LaAg2Al3 (P6/mmm)

This crystal was modelled from LaPd2Al3 (P6/mmm) by replacing Pd by Ag.

PBEsol: plane-wave DFT (VASP), gave the structure
MACE-MPA-0: machine-learned potential, relaxed for itself
r2SCAN: meta-GGA DFT (GPAW), relaxed for itself

Computing times, on virtual CPUs of a shared server
Method | k-points | One run
PBEsol (VASP) | 8×8×9 | not given
r2SCAN (GPAW) | 8×8×9 | 3.8 min on 6 CPUs
MACE-MPA-0 | n/a | under 1 s on 1 CPU
One run is the wall time to compute the 6-atom cell from scratch, at fixed geometry with those k-points, plus any analysis of its bands, orbitals and charges, which differs between methods.

The density of states is a broadened average over interpolated bands, and can be 20% or more from the value at the Fermi level itself.

The crystal is hexagonal (P6/mmm). Its primitive cell in POSCAR format:
LaAg2Al3
1.0
5.5629 0 0
-2.7814 4.8176 0
0 0 4.3372
Al Ag La
3 2 1
Direct
0.5 0 0.5
0.5 0.5 0.5
0 0.5 0.5
0.6667 0.3333 0
0.3333 0.6667 0
0 0 0

At 0 K, PBEsol finds no imaginary vibration at the zone centre.

Property | Method and value
Formation energy (eV/atom) | PBEsol gives −0.412, MACE-MPA-0 gives −0.381
Volume per atom (Å³) | PBEsol gives 19.37, MACE-MPA-0 gives 20.05, r2SCAN gives 19.84
Bulk modulus (GPa) | PBEsol gives 93, MACE-MPA-0 gives 84, r2SCAN gives 91
Density of states at E_F (states/eV per atom) | PBEsol gives 0.30, r2SCAN gives 0.28
Shear modulus (GPa) | PBEsol gives 55, MACE-MPA-0 gives 44, r2SCAN gives 55
Debye temperature from elasticity (K) | PBEsol gives 365, MACE-MPA-0 gives 329, r2SCAN gives 367
Highest phonon at Γ (cm⁻¹) | PBEsol gives 382, MACE-MPA-0 gives 320

It has no band gap in PBEsol.